Relaxed structures: Sn3GeTe4

Biaxial strain was applied to Sn3GeTe4 in the (10-10) plane. Positive strain is tensile. Indices refer to the conventional cell of the ordered crystal (R3m). On the cubic axes of the simpler crystal in which Sn and Ge aren't told apart, (10-10) is of the type {211}. The atoms and the rest of the lattice relaxed, so that the only stress is the imposed one.

Sn3GeTe4 (R3m), relaxed in PBEsol (GPAW):
{"group": "R3m", "cell": {"a": 8.76, "c": 10.827}, "sites": [["Ge", "3a", 0, 0, 0.4888], ["Sn", "9b", 0.002, 0.501, 0.5069], ["Te", "3a", 0, 0, 0.0173], ["Te", "9b", 0.0099, 0.5049, 0.0191]]}

Sn3GeTe4 (R3m), -2.4% biaxial strain in the (10-10) plane, relaxed in PBEsol (GPAW):
{"group": "Cm", "cell": {"a": 8.834, "b": 8.549, "c": 6.186, "beta": 92.42}, "sites": [["Ge", "2a", 0.0077, 0, 0.5074], ["Sn", "2a", 0.4921, 0, 0.491], ["Sn", "4b", 0.2417, 0.2514, 0.993], ["Te", "2a", 0.4848, 0, 0.9849], ["Te", "2a", 0.4888, 0.5, 0.9696], ["Te", "4b", 0.2296, 0.2451, 0.4885]]}

Sn3GeTe4 (R3m), -1.2% biaxial strain in the (10-10) plane, relaxed in PBEsol (GPAW):
{"group": "Cm", "cell": {"a": 8.824, "b": 8.654, "c": 6.2, "beta": 90.98}, "sites": [["Ge", "2a", 0.0092, 0, 0.5098], ["Sn", "2a", 0.4931, 0, 0.4918], ["Sn", "4b", 0.2417, 0.2515, 0.994], ["Te", "2a", 0.484, 0, 0.9841], ["Te", "2a", 0.4875, 0.5, 0.9693], ["Te", "4b", 0.2295, 0.2442, 0.4865]]}

Sn3GeTe4 (R3m), +1.2% biaxial strain in the (10-10) plane, relaxed in PBEsol (GPAW):
{"group": "Cm", "cell": {"a": 8.808, "b": 8.865, "c": 6.23, "beta": 91.91}, "sites": [["Ge", "2a", 0.4874, 0.5, 0.514], ["Sn", "2a", 0.0055, 0.5, 0.4917], ["Sn", "4b", 0.2565, 0.2489, 0.9943], ["Te", "2a", 0.0158, 0, 0.9719], ["Te", "2a", 0.0175, 0.5, 0.9812], ["Te", "4b", 0.2724, 0.2586, 0.4842]]}

Sn3GeTe4 (R3m), +2.4% biaxial strain in the (10-10) plane, relaxed in PBEsol (GPAW):
{"group": "Cm", "cell": {"a": 8.802, "b": 8.97, "c": 6.249, "beta": 93.35}, "sites": [["Ge", "2a", 0.4856, 0.5, 0.5152], ["Sn", "2a", 0.0049, 0.5, 0.4931], ["Sn", "4b", 0.2564, 0.2496, 0.9961], ["Te", "2a", 0.0169, 0, 0.9727], ["Te", "2a", 0.0173, 0.5, 0.9802], ["Te", "4b", 0.2732, 0.2601, 0.4813]]}

Sn3GeTe4 (R3m), +2.4% biaxial strain in the (10-10) plane, other dimensions held, relaxed in PBEsol (GPAW):
{"group": "Cm", "cell": {"a": 8.956, "b": 8.97, "c": 6.264, "beta": 91.78}, "sites": [["Ge", "2a", 0.4846, 0.5, 0.5146], ["Sn", "2a", 0.0047, 0.5, 0.4939], ["Sn", "4b", 0.2533, 0.249, 0.994], ["Te", "2a", 0.0171, 0, 0.9699], ["Te", "2a", 0.0193, 0.5, 0.9807], ["Te", "4b", 0.2759, 0.2606, 0.4844]]}
